Relaxed structures: Sc4Pd2Al

Films of Sc4Pd2Al with (0001) faces were cut to different thicknesses. Each has the bulk's composition, and bare surfaces. Indices refer to the conventional cell of the ordered crystal (R-3m). The in-plane lattice was held at the bulk's, and all atoms relaxed.

Sc4Pd2Al (R-3m), relaxed in MS-B86bl (VASP):
{"group": "R-3m", "cell": {"a": 4.702, "c": 22.39}, "sites": [["Al", "3a", 0, 0, 0], ["Pd", "6c", 0, 0, 0.2577], ["Sc", "6c", 0, 0, 0.1309], ["Sc", "6c", 0, 0, 0.385]]}

The (0001) surface of Sc4Pd2Al (R-3m), 7.3 Å film, relaxed in r2SCAN (VASP):
7
Lattice="4.6731 0 0 -2.3366 4.047 0 0 0 18.7925" pbc="T T F"
Sc 0 2.698 6.561
Pd 0 0 7.69
Sc 2.337 1.349 8.313
Al 0 2.698 9.396
Sc 0 0 10.48
Pd 2.337 1.349 11.103
Sc 0 2.698 12.232

The (0001) surface of Sc4Pd2Al (R-3m), 7.3 Å film, relaxed in PBEsol (GPAW):
7
Lattice="4.6332 0 0 -2.3166 4.0125 0 0 0 18.7925" pbc="T T F"
Sc 0 2.675 6.583
Pd 0 0 7.707
Sc 2.317 1.338 8.316
Al 0 2.675 9.396
Sc 0 0 10.477
Pd 2.317 1.338 11.086
Sc 0 2.675 12.21

The (0001) surface of Sc4Pd2Al (R-3m), 7.3 Å film, relaxed in MS-B86bl (VASP):
7
Lattice="4.7025 0 0 -2.3512 4.0724 0 0 0 18.7925" pbc="T T F"
Sc 0 2.715 6.528
Pd 0 0 7.682
Sc 2.351 1.357 8.311
Al 0 2.715 9.396
Sc 0 0 10.482
Pd 2.351 1.357 11.111
Sc 0 2.715 12.264

The (0001) surface of Sc4Pd2Al (R-3m), 14.7 Å film, relaxed in r2SCAN (VASP):
14
Lattice="4.6731 0 0 -2.3366 4.047 0 0 0 26.1369" pbc="T T F"
Sc 0 2.698 6.509
Pd 0 0 7.657
Sc 2.337 1.349 8.253
Al 0 2.698 9.332
Sc 0 0 10.486
Pd 2.337 1.349 11.065
Sc 0 2.698 12.259
Sc 2.337 1.349 13.878
Pd 0 2.698 15.071
Sc 0 0 15.651
Al 2.337 1.349 16.805
Sc 0 2.698 17.884
Pd 0 0 18.48
Sc 2.337 1.349 19.628

The (0001) surface of Sc4Pd2Al (R-3m), 14.7 Å film, relaxed in PBEsol (GPAW):
14
Lattice="4.6332 0 0 -2.3166 4.0125 0 0 0 26.1369" pbc="T T F"
Sc 0 2.675 6.57
Pd 0 0 7.713
Sc 2.317 1.338 8.296
Al 0 2.675 9.37
Sc 0 0 10.523
Pd 2.317 1.338 11.081
Sc 0 2.675 12.279
Sc 2.317 1.338 13.858
Pd 0 2.675 15.056
Sc 0 0 15.613
Al 2.317 1.338 16.767
Sc 0 2.675 17.841
Pd 0 0 18.424
Sc 2.317 1.338 19.567

The (0001) surface of Sc4Pd2Al (R-3m), 14.7 Å film, relaxed in MS-B86bl (VASP):
14
Lattice="4.7025 0 0 -2.3512 4.0724 0 0 0 26.1369" pbc="T T F"
Sc 0 2.715 6.492
Pd 0 0 7.657
Sc 2.351 1.357 8.261
Al 0 2.715 9.33
Sc 0 0 10.49
Pd 2.351 1.357 11.063
Sc 0 2.715 12.267
Sc 2.351 1.357 13.87
Pd 0 2.715 15.074
Sc 0 0 15.647
Al 2.351 1.357 16.806
Sc 0 2.715 17.876
Pd 0 0 18.48
Sc 2.351 1.357 19.645

The (0001) surface of Sc4Pd2Al (R-3m), 22.0 Å film, relaxed in r2SCAN (VASP):
21
Lattice="4.6731 0 0 -2.3366 4.047 0 0 0 33.4813" pbc="T T F"
Sc 0 2.698 6.474
Pd 0 0 7.623
Sc 2.337 1.349 8.216
Al 0 2.698 9.294
Sc 0 0 10.45
Pd 2.337 1.349 11.023
Sc 0 2.698 12.219
Sc 2.337 1.349 13.829
Pd 0 2.698 15.048
Sc 0 0 15.588
Al 2.337 1.349 16.741
Sc 0 2.698 17.893
Pd 0 0 18.433
Sc 2.337 1.349 19.653
Sc 0 0 21.262
Pd 2.337 1.349 22.459
Sc 0 2.698 23.032
Al 0 0 24.188
Sc 2.337 1.349 25.265
Pd 0 2.698 25.858
Sc 0 0 27.008

The (0001) surface of Sc4Pd2Al (R-3m), 22.0 Å film, relaxed in PBEsol (GPAW):
21
Lattice="4.6332 0 0 -2.3166 4.0125 0 0 0 33.4813" pbc="T T F"
Sc 0 2.675 6.568
Pd 0 0 7.713
Sc 2.317 1.338 8.293
Al 0 2.675 9.367
Sc 0 0 10.519
Pd 2.317 1.338 11.073
Sc 0 2.675 12.277
Sc 2.317 1.338 13.847
Pd 0 2.675 15.064
Sc 0 0 15.591
Al 2.317 1.338 16.741
Sc 0 2.675 17.891
Pd 0 0 18.417
Sc 2.317 1.338 19.634
Sc 0 0 21.204
Pd 2.317 1.338 22.408
Sc 0 2.675 22.962
Al 0 0 24.114
Sc 2.317 1.338 25.189
Pd 0 2.675 25.769
Sc 0 0 26.913
